Relaxed structures: Zr4C2SbS

In Zr4C2SbS, every C atom was replaced by B, N or O. Each began in the structure of Zr4C2SbS, and the atoms and the lattice relaxed within its symmetry.

Zr4C2SbS (P-6m2), relaxed in PBEsol (our DFT code):
{"group": "P-6m2", "cell": {"a": 3.389, "c": 13.065}, "sites": [["C", "2h", "1/3", "2/3", 0.268], ["S", "1b", 0, 0, 0.5], ["Sb", "1e", "2/3", "1/3", 0], ["Zr", "2g", 0, 0, 0.1747], ["Zr", "2i", "2/3", "1/3", 0.3627]]}

Zr4C2SbS (P-6m2), relaxed in TM (VASP):
{"group": "P-6m2", "cell": {"a": 3.404, "c": 13.125}, "sites": [["C", "2h", "1/3", "2/3", 0.2676], ["S", "1b", 0, 0, 0.5], ["Sb", "1e", "2/3", "1/3", 0], ["Zr", "2g", 0, 0, 0.1737], ["Zr", "2i", "2/3", "1/3", 0.3614]]}

Zr4C2SbS (P-6m2), relaxed in HISS (our DFT code):
{"group": "P-6m2", "cell": {"a": 3.417, "c": 12.991}, "sites": [["C", "2h", "1/3", "2/3", 0.2675], ["S", "1b", 0, 0, 0.5], ["Sb", "1e", "2/3", "1/3", 0], ["Zr", "2g", 0, 0, 0.1731], ["Zr", "2i", "2/3", "1/3", 0.3602]]}

Zr4C2SbS (P-6m2), relaxed in HSE06 (our DFT code):
{"group": "P-6m2", "cell": {"a": 3.417, "c": 13.04}, "sites": [["C", "2h", "1/3", "2/3", 0.2676], ["S", "1b", 0, 0, 0.5], ["Sb", "1e", "2/3", "1/3", 0], ["Zr", "2g", 0, 0, 0.1737], ["Zr", "2i", "2/3", "1/3", 0.3609]]}

Zr4C2SbS (P-6m2), relaxed in vdW-DF (SIESTA):
{"group": "P-6m2", "cell": {"a": 3.482, "c": 13.295}, "sites": [["C", "2h", "1/3", "2/3", 0.2683], ["S", "1b", 0, 0, 0.5], ["Sb", "1e", "2/3", "1/3", 0], ["Zr", "2g", 0, 0, 0.1758], ["Zr", "2i", "2/3", "1/3", 0.361]]}

Zr4B2SbS (P-6m2), relaxed in PBEsol (our DFT code):
{"group": "P-6m2", "cell": {"a": 3.482, "c": 13.116}, "sites": [["B", "2h", "1/3", "2/3", 0.2671], ["S", "1b", 0, 0, 0.5], ["Sb", "1e", "2/3", "1/3", 0], ["Zr", "2g", 0, 0, 0.1694], ["Zr", "2i", "2/3", "1/3", 0.3668]]}

Zr4B2SbS (P-6m2), relaxed in TM (VASP):
{"group": "P-6m2", "cell": {"a": 3.491, "c": 13.206}, "sites": [["B", "2h", "1/3", "2/3", 0.2668], ["S", "1b", 0, 0, 0.5], ["Sb", "1e", "2/3", "1/3", 0], ["Zr", "2g", 0, 0, 0.1691], ["Zr", "2i", "2/3", "1/3", 0.3654]]}

Zr4B2SbS (P-6m2), relaxed in HISS (our DFT code):
{"group": "P-6m2", "cell": {"a": 3.503, "c": 13.169}, "sites": [["B", "2h", "1/3", "2/3", 0.2671], ["S", "1b", 0, 0, 0.5], ["Sb", "1e", "2/3", "1/3", 0], ["Zr", "2g", 0, 0, 0.1701], ["Zr", "2i", "2/3", "1/3", 0.3649]]}

Zr4B2SbS (P-6m2), relaxed in HSE06 (our DFT code):
{"group": "P-6m2", "cell": {"a": 3.504, "c": 13.19}, "sites": [["B", "2h", "1/3", "2/3", 0.2673], ["S", "1b", 0, 0, 0.5], ["Sb", "1e", "2/3", "1/3", 0], ["Zr", "2g", 0, 0, 0.1702], ["Zr", "2i", "2/3", "1/3", 0.3655]]}

Zr4B2SbS (P-6m2), relaxed in vdW-DF (SIESTA):
{"group": "P-6m2", "cell": {"a": 3.566, "c": 13.432}, "sites": [["B", "2h", "1/3", "2/3", 0.2676], ["S", "1b", 0, 0, 0.5], ["Sb", "1e", "2/3", "1/3", 0], ["Zr", "2g", 0, 0, 0.1719], ["Zr", "2i", "2/3", "1/3", 0.365]]}

Zr4N2SbS (P-6m2), relaxed in PBEsol (our DFT code):
{"group": "P-6m2", "cell": {"a": 3.398, "c": 12.583}, "sites": [["N", "2h", "1/3", "2/3", 0.2656], ["S", "1b", 0, 0, 0.5], ["Sb", "1e", "2/3", "1/3", 0], ["Zr", "2g", 0, 0, 0.1744], ["Zr", "2i", "2/3", "1/3", 0.3581]]}

Zr4N2SbS (P-6m2), relaxed in TM (VASP):
{"group": "P-6m2", "cell": {"a": 3.414, "c": 12.668}, "sites": [["N", "2h", "1/3", "2/3", 0.2655], ["S", "1b", 0, 0, 0.5], ["Sb", "1e", "2/3", "1/3", 0], ["Zr", "2g", 0, 0, 0.1732], ["Zr", "2i", "2/3", "1/3", 0.3573]]}

Zr4N2SbS (P-6m2), relaxed in HISS (our DFT code):
{"group": "P-6m2", "cell": {"a": 3.42, "c": 12.529}, "sites": [["N", "2h", "1/3", "2/3", 0.2653], ["S", "1b", 0, 0, 0.5], ["Sb", "1e", "2/3", "1/3", 0], ["Zr", "2g", 0, 0, 0.1731], ["Zr", "2i", "2/3", "1/3", 0.356]]}

Zr4N2SbS (P-6m2), relaxed in HSE06 (our DFT code):
{"group": "P-6m2", "cell": {"a": 3.422, "c": 12.566}, "sites": [["N", "2h", "1/3", "2/3", 0.2654], ["S", "1b", 0, 0, 0.5], ["Sb", "1e", "2/3", "1/3", 0], ["Zr", "2g", 0, 0, 0.1737], ["Zr", "2i", "2/3", "1/3", 0.3565]]}

Zr4N2SbS (P-6m2), relaxed in vdW-DF (SIESTA):
{"group": "P-6m2", "cell": {"a": 3.506, "c": 12.768}, "sites": [["N", "2h", "1/3", "2/3", 0.2664], ["S", "1b", 0, 0, 0.5], ["Sb", "1e", "2/3", "1/3", 0], ["Zr", "2g", 0, 0, 0.175], ["Zr", "2i", "2/3", "1/3", 0.3564]]}

Zr4O2SbS (P-6m2), relaxed in PBEsol (our DFT code):
{"group": "P-6m2", "cell": {"a": 3.412, "c": 12.465}, "sites": [["O", "2h", "1/3", "2/3", 0.2643], ["S", "1b", 0, 0, 0.5], ["Sb", "1e", "2/3", "1/3", 0], ["Zr", "2g", 0, 0, 0.1752], ["Zr", "2i", "2/3", "1/3", 0.3597]]}

Zr4O2SbS (P-6m2), relaxed in TM (VASP):
{"group": "P-6m2", "cell": {"a": 3.422, "c": 12.61}, "sites": [["O", "2h", "1/3", "2/3", 0.2641], ["S", "1b", 0, 0, 0.5], ["Sb", "1e", "2/3", "1/3", 0], ["Zr", "2g", 0, 0, 0.1731], ["Zr", "2i", "2/3", "1/3", 0.3597]]}

Zr4O2SbS (P-6m2), relaxed in HISS (our DFT code):
{"group": "P-6m2", "cell": {"a": 3.433, "c": 12.422}, "sites": [["O", "2h", "1/3", "2/3", 0.2639], ["S", "1b", 0, 0, 0.5], ["Sb", "1e", "2/3", "1/3", 0], ["Zr", "2g", 0, 0, 0.1744], ["Zr", "2i", "2/3", "1/3", 0.3582]]}

Zr4O2SbS (P-6m2), relaxed in HSE06 (our DFT code):
{"group": "P-6m2", "cell": {"a": 3.437, "c": 12.447}, "sites": [["O", "2h", "1/3", "2/3", 0.2639], ["S", "1b", 0, 0, 0.5], ["Sb", "1e", "2/3", "1/3", 0], ["Zr", "2g", 0, 0, 0.1751], ["Zr", "2i", "2/3", "1/3", 0.3584]]}

Zr4O2SbS (P-6m2), relaxed in vdW-DF (SIESTA):
{"group": "P-6m2", "cell": {"a": 3.547, "c": 12.614}, "sites": [["O", "2h", "1/3", "2/3", 0.2648], ["S", "1b", 0, 0, 0.5], ["Sb", "1e", "2/3", "1/3", 0], ["Zr", "2g", 0, 0, 0.1762], ["Zr", "2i", "2/3", "1/3", 0.3578]]}

Zr4O2SbS (P-6m2), held on the lattice of Zr4C2SbS, relaxed in r2SCAN (our DFT code):
{"group": "P-6m2", "cell": {"a": 3.44, "c": 13.087}, "sites": [["O", "2h", "1/3", "2/3", 0.265], ["S", "1b", 0, 0, 0.5], ["Sb", "1e", "2/3", "1/3", 0], ["Zr", "2g", 0, 0, 0.1742], ["Zr", "2i", "2/3", "1/3", 0.3586]]}

Zr4O2SbS (P-6m2), held on the lattice of Zr4C2SbS, relaxed in PBEsol (our DFT code):
{"group": "P-6m2", "cell": {"a": 3.389, "c": 13.064}, "sites": [["O", "2h", "1/3", "2/3", 0.2649], ["S", "1b", 0, 0, 0.5], ["Sb", "1e", "2/3", "1/3", 0], ["Zr", "2g", 0, 0, 0.174], ["Zr", "2i", "2/3", "1/3", 0.3618]]}

Zr4O2SbS (P-6m2), held on the lattice of Zr4C2SbS, relaxed in TM (VASP):
{"group": "P-6m2", "cell": {"a": 3.404, "c": 13.124}, "sites": [["O", "2h", "1/3", "2/3", 0.2645], ["S", "1b", 0, 0, 0.5], ["Sb", "1e", "2/3", "1/3", 0], ["Zr", "2g", 0, 0, 0.171], ["Zr", "2i", "2/3", "1/3", 0.3623]]}

Zr4O2SbS (P-6m2), held on the lattice of Zr4C2SbS, relaxed in HISS (our DFT code):
{"group": "P-6m2", "cell": {"a": 3.417, "c": 12.991}, "sites": [["O", "2h", "1/3", "2/3", 0.2638], ["S", "1b", 0, 0, 0.5], ["Sb", "1e", "2/3", "1/3", 0], ["Zr", "2g", 0, 0, 0.1726], ["Zr", "2i", "2/3", "1/3", 0.3594]]}

Zr4O2SbS (P-6m2), held on the lattice of Zr4C2SbS, relaxed in HSE06 (our DFT code):
{"group": "P-6m2", "cell": {"a": 3.417, "c": 13.04}, "sites": [["O", "2h", "1/3", "2/3", 0.2639], ["S", "1b", 0, 0, 0.5], ["Sb", "1e", "2/3", "1/3", 0], ["Zr", "2g", 0, 0, 0.1734], ["Zr", "2i", "2/3", "1/3", 0.3596]]}

Zr4O2SbS (P-6m2), held on the lattice of Zr4C2SbS, relaxed in vdW-DF (SIESTA):
{"group": "P-6m2", "cell": {"a": 3.481, "c": 13.295}, "sites": [["O", "2h", "1/3", "2/3", 0.2649], ["S", "1b", 0, 0, 0.5], ["Sb", "1e", "2/3", "1/3", 0], ["Zr", "2g", 0, 0, 0.1744], ["Zr", "2i", "2/3", "1/3", 0.3601]]}
